Relaxed structures: Bi2O2Se

One point defect at a time was put into Bi2O2Se: O vacancy; Se vacancy; Bi-on-Se antisite. The perfect cell has 25 atoms. Its lattice was held, and the atoms relaxed.

A neutral Se vacancy in Bi2O2Se (I4/mmm), 25-atom cell, relaxed in PBE (Quantum ESPRESSO):
{"group": "I4/m", "cell": {"a": 8.775, "c": 12.394}, "sites": [["Bi", "4e", 0, 0, 0.3538], ["Bi", "16i", 0.1043, 0.3034, 0.1475], ["O", "4d", 0, 0.5, 0.25], ["O", "16i", 0.0988, 0.7995, 0.2486], ["Se", "8h", 0.0975, 0.3002, 0.5]]}

A neutral Bi-on-Se antisite in Bi2O2Se (I4/mmm), 25-atom cell, spin-polarized, relaxed in PBE (Quantum ESPRESSO):
{"group": "I4/m", "cell": {"a": 8.775, "c": 12.394}, "sites": [["Bi", "2a", 0, 0, 0], ["Bi", "4e", 0, 0, 0.3508], ["Bi", "16i", 0.1023, 0.3027, 0.1475], ["O", "4d", 0, 0.5, 0.25], ["O", "16i", 0.1, 0.8006, 0.2495], ["Se", "8h", 0.0985, 0.3016, 0.5]]}
